Relaxed structures: CdO

A uniaxial stress strained CdO along [0001]. Positive strain is tensile. The atoms and the rest of the lattice relaxed, so that the only stress is the imposed one.

CdO (R3m), relaxed in B3LYP+SOC (our DFT code):
{"group": "R3m", "cell": {"a": 3.644, "c": 26.365}, "sites": [["Cd", "3a", 0, 0, 0.0001], ["Cd", "3a", 0, 0, 0.222], ["Cd", "3a", 0, 0, 0.4443], ["O", "3a", 0, 0, 0.0845], ["O", "3a", 0, 0, 0.3067], ["O", "3a", 0, 0, 0.5286]]}

CdO (R3m), relaxed in LDA (CP2K):
{"group": "R3m", "cell": {"a": 3.579, "c": 25.714}, "sites": [["Cd", "3a", 0, 0, 0.2219], ["Cd", "3a", 0, 0, 0.444], ["Cd", "3a", 0, 0, 0.9998], ["O", "3a", 0, 0, 0.0846], ["O", "3a", 0, 0, 0.307], ["O", "3a", 0, 0, 0.5289]]}

CdO (R3m), -2% uniaxial strain along [0001], relaxed in r2SCAN (our DFT code):
{"group": "R3m", "cell": {"a": 3.645, "c": 25.367}, "sites": [["Cd", "3a", 0, 0, 0.2207], ["Cd", "3a", 0, 0, 0.4428], ["Cd", "3a", 0, 0, 0.9988], ["O", "3a", 0, 0, 0.0858], ["O", "3a", 0, 0, 0.3082], ["O", "3a", 0, 0, 0.5299]]}

CdO (R3m), -2% uniaxial strain along [0001], relaxed in PBEsol (our DFT code):
{"group": "R3m", "cell": {"a": 3.627, "c": 25.328}, "sites": [["Cd", "3a", 0, 0, 0.0011], ["Cd", "3a", 0, 0, 0.557], ["Cd", "3a", 0, 0, 0.7791], ["O", "3a", 0, 0, 0.4703], ["O", "3a", 0, 0, 0.692], ["O", "3a", 0, 0, 0.9144]]}

CdO (R3m), -2% uniaxial strain along [0001], relaxed in HSE06 (our DFT code):
{"group": "R3m", "cell": {"a": 3.638, "c": 25.48}, "sites": [["Cd", "3a", 0, 0, 0.2209], ["Cd", "3a", 0, 0, 0.4431], ["Cd", "3a", 0, 0, 0.9991], ["O", "3a", 0, 0, 0.0856], ["O", "3a", 0, 0, 0.3079], ["O", "3a", 0, 0, 0.5296]]}

CdO (R3m), -2% uniaxial strain along [0001], relaxed in B3LYP+SOC (our DFT code):
{"group": "R3m", "cell": {"a": 3.669, "c": 25.837}, "sites": [["Cd", "3a", 0, 0, 0.2212], ["Cd", "3a", 0, 0, 0.4434], ["Cd", "3a", 0, 0, 0.9993], ["O", "3a", 0, 0, 0.0853], ["O", "3a", 0, 0, 0.3076], ["O", "3a", 0, 0, 0.5294]]}

CdO (R3m), -1% uniaxial strain along [0001], relaxed in r2SCAN (our DFT code):
{"group": "R3m", "cell": {"a": 3.631, "c": 25.626}, "sites": [["Cd", "3a", 0, 0, 0.2212], ["Cd", "3a", 0, 0, 0.4434], ["Cd", "3a", 0, 0, 0.9993], ["O", "3a", 0, 0, 0.0853], ["O", "3a", 0, 0, 0.3077], ["O", "3a", 0, 0, 0.5294]]}

CdO (R3m), -1% uniaxial strain along [0001], relaxed in PBEsol (our DFT code):
{"group": "R3m", "cell": {"a": 3.613, "c": 25.587}, "sites": [["Cd", "3a", 0, 0, 0.0006], ["Cd", "3a", 0, 0, 0.5565], ["Cd", "3a", 0, 0, 0.7787], ["O", "3a", 0, 0, 0.4707], ["O", "3a", 0, 0, 0.6925], ["O", "3a", 0, 0, 0.9148]]}

CdO (R3m), -1% uniaxial strain along [0001], relaxed in HSE06 (our DFT code):
{"group": "R3m", "cell": {"a": 3.626, "c": 25.739}, "sites": [["Cd", "3a", 0, 0, 0.2214], ["Cd", "3a", 0, 0, 0.4436], ["Cd", "3a", 0, 0, 0.9995], ["O", "3a", 0, 0, 0.0851], ["O", "3a", 0, 0, 0.3074], ["O", "3a", 0, 0, 0.5292]]}

CdO (R3m), -1% uniaxial strain along [0001], relaxed in B3LYP+SOC (our DFT code):
{"group": "R3m", "cell": {"a": 3.656, "c": 26.101}, "sites": [["Cd", "3a", 0, 0, 0.2216], ["Cd", "3a", 0, 0, 0.4439], ["Cd", "3a", 0, 0, 0.9997], ["O", "3a", 0, 0, 0.0849], ["O", "3a", 0, 0, 0.3072], ["O", "3a", 0, 0, 0.529]]}

CdO (R3m), +1% uniaxial strain along [0001], relaxed in r2SCAN (our DFT code):
{"group": "R3m", "cell": {"a": 3.604, "c": 26.143}, "sites": [["Cd", "3a", 0, 0, 0.0001], ["Cd", "3a", 0, 0, 0.2221], ["Cd", "3a", 0, 0, 0.4443], ["O", "3a", 0, 0, 0.0844], ["O", "3a", 0, 0, 0.3067], ["O", "3a", 0, 0, 0.5286]]}

CdO (R3m), +1% uniaxial strain along [0001], relaxed in PBEsol (our DFT code):
{"group": "R3m", "cell": {"a": 3.586, "c": 26.103}, "sites": [["Cd", "3a", 0, 0, 0.5555], ["Cd", "3a", 0, 0, 0.7778], ["Cd", "3a", 0, 0, 0.9998], ["O", "3a", 0, 0, 0.4715], ["O", "3a", 0, 0, 0.6934], ["O", "3a", 0, 0, 0.9157]]}

CdO (R3m), +1% uniaxial strain along [0001], relaxed in HSE06 (our DFT code):
{"group": "R3m", "cell": {"a": 3.6, "c": 26.259}, "sites": [["Cd", "3a", 0, 0, 0.0003], ["Cd", "3a", 0, 0, 0.2222], ["Cd", "3a", 0, 0, 0.4445], ["O", "3a", 0, 0, 0.0842], ["O", "3a", 0, 0, 0.3065], ["O", "3a", 0, 0, 0.5284]]}

CdO (R3m), +1% uniaxial strain along [0001], relaxed in B3LYP+SOC (our DFT code):
{"group": "R3m", "cell": {"a": 3.632, "c": 26.628}, "sites": [["Cd", "3a", 0, 0, 0.0004], ["Cd", "3a", 0, 0, 0.2224], ["Cd", "3a", 0, 0, 0.4447], ["O", "3a", 0, 0, 0.0841], ["O", "3a", 0, 0, 0.3063], ["O", "3a", 0, 0, 0.5283]]}

CdO (R3m), +2% uniaxial strain along [0001], relaxed in r2SCAN (our DFT code):
{"group": "R3m", "cell": {"a": 3.59, "c": 26.402}, "sites": [["Cd", "3a", 0, 0, 0.5552], ["Cd", "3a", 0, 0, 0.7775], ["Cd", "3a", 0, 0, 0.9995], ["O", "3a", 0, 0, 0.4718], ["O", "3a", 0, 0, 0.6938], ["O", "3a", 0, 0, 0.916]]}

CdO (R3m), +2% uniaxial strain along [0001], relaxed in PBEsol (our DFT code):
{"group": "R3m", "cell": {"a": 3.572, "c": 26.362}, "sites": [["Cd", "3a", 0, 0, 0.5551], ["Cd", "3a", 0, 0, 0.7773], ["Cd", "3a", 0, 0, 0.9994], ["O", "3a", 0, 0, 0.4719], ["O", "3a", 0, 0, 0.6939], ["O", "3a", 0, 0, 0.9162]]}

CdO (R3m), +2% uniaxial strain along [0001], relaxed in HSE06 (our DFT code):
{"group": "R3m", "cell": {"a": 3.587, "c": 26.519}, "sites": [["Cd", "3a", 0, 0, 0.0007], ["Cd", "3a", 0, 0, 0.2226], ["Cd", "3a", 0, 0, 0.4449], ["O", "3a", 0, 0, 0.0838], ["O", "3a", 0, 0, 0.3061], ["O", "3a", 0, 0, 0.5281]]}

CdO (R3m), +2% uniaxial strain along [0001], relaxed in B3LYP+SOC (our DFT code):
{"group": "R3m", "cell": {"a": 3.62, "c": 26.892}, "sites": [["Cd", "3a", 0, 0, 0.0008], ["Cd", "3a", 0, 0, 0.2228], ["Cd", "3a", 0, 0, 0.445], ["O", "3a", 0, 0, 0.0837], ["O", "3a", 0, 0, 0.306], ["O", "3a", 0, 0, 0.528]]}

CdO (R3m), +2% uniaxial strain along [0001], relaxed in LDA (CP2K):
{"group": "R3m", "cell": {"a": 3.55, "c": 26.228}, "sites": [["Cd", "3a", 0, 0, 0.0007], ["Cd", "3a", 0, 0, 0.2228], ["Cd", "3a", 0, 0, 0.445], ["O", "3a", 0, 0, 0.0837], ["O", "3a", 0, 0, 0.306], ["O", "3a", 0, 0, 0.528]]}

CdO (R3m), +2% uniaxial strain along [0001], other dimensions held, relaxed in r2SCAN (our DFT code):
{"group": "R3m", "cell": {"a": 3.618, "c": 26.402}, "sites": [["Cd", "3a", 0, 0, 0.5555], ["Cd", "3a", 0, 0, 0.7777], ["Cd", "3a", 0, 0, 0.9997], ["O", "3a", 0, 0, 0.4716], ["O", "3a", 0, 0, 0.6935], ["O", "3a", 0, 0, 0.9158]]}

CdO (R3m), +2% uniaxial strain along [0001], other dimensions held, relaxed in PBEsol (our DFT code):
{"group": "R3m", "cell": {"a": 3.6, "c": 26.362}, "sites": [["Cd", "3a", 0, 0, 0.5554], ["Cd", "3a", 0, 0, 0.7776], ["Cd", "3a", 0, 0, 0.9996], ["O", "3a", 0, 0, 0.4717], ["O", "3a", 0, 0, 0.6936], ["O", "3a", 0, 0, 0.9159]]}

CdO (R3m), +2% uniaxial strain along [0001], other dimensions held, relaxed in HSE06 (our DFT code):
{"group": "R3m", "cell": {"a": 3.613, "c": 26.519}, "sites": [["Cd", "3a", 0, 0, 0.5553], ["Cd", "3a", 0, 0, 0.7776], ["Cd", "3a", 0, 0, 0.9995], ["O", "3a", 0, 0, 0.4717], ["O", "3a", 0, 0, 0.6937], ["O", "3a", 0, 0, 0.9159]]}

CdO (R3m), +2% uniaxial strain along [0001], other dimensions held, relaxed in B3LYP+SOC (our DFT code):
{"group": "R3m", "cell": {"a": 3.644, "c": 26.892}, "sites": [["Cd", "3a", 0, 0, 0.5552], ["Cd", "3a", 0, 0, 0.7774], ["Cd", "3a", 0, 0, 0.9994], ["O", "3a", 0, 0, 0.4719], ["O", "3a", 0, 0, 0.6938], ["O", "3a", 0, 0, 0.9161]]}
